Orthorhombic Ga6PNAs4 from first principles

This crystal was built from In3NAs2 (Imm2; itself made from InAs by substitution) by making a 1 + 1 superlattice of N and P (001) planes (on the ordered crystal's own axes), then replacing In by Ga.

Method
PBEsol: plane-wave DFT (VASP), gave the structure
PET-OMat-S: machine-learned potential, relaxed for itself

Computing times, on virtual CPUs of a shared server
Method | k-points | One run
PBEsol (VASP) | 8×6×3 | 4.3 min on 2 CPUs
PET-OMat-S | n/a | under 1 s on 1 CPU
One run is the wall time to compute the 12-atom cell from scratch, at fixed geometry with those k-points, plus any analysis of its bands, orbitals and charges, which differs between methods.

The density of states is a broadened average over interpolated bands, and can be 20% or more from the value at the Fermi level itself. The formation energy's elemental references include orthorhombic P.

Structure
The crystal is orthorhombic (Pmm2). Its primitive cell in POSCAR format:
Ga6PNAs4
1.0
-3.847 0 0
0 0 -5.3827
0 -11.6054 0
P N As Ga
1 1 4 6
Direct
0 0.0064 0
0.5 0.4904 0.5
0.5 0.4996 0.8227
0 0.9958 0.347
0.5 0.4996 0.1773
0 0.9958 0.653
0.5 0.2522 0
0 0.6802 0.5
0.5 0.2715 0.3636
0 0.7685 0.8331
0.5 0.2715 0.6364
0 0.7685 0.1669

Stability
At 0 K, PET-OMat-S finds no imaginary vibration in a supercell of 48 atoms.

Properties
Formation energy (eV/atom): PBEsol gives −0.272, PET-OMat-S gives −0.273
Volume per atom (Å³): PBEsol gives 20.03, PET-OMat-S gives 20.90
Bulk modulus (GPa): PET-OMat-S gives 69
Density of states within 0.4 eV of E_F (states/eV per atom): PBEsol gives 0.04

It has no band gap in PBEsol, and the states at the Fermi level are mainly As p and Ga p.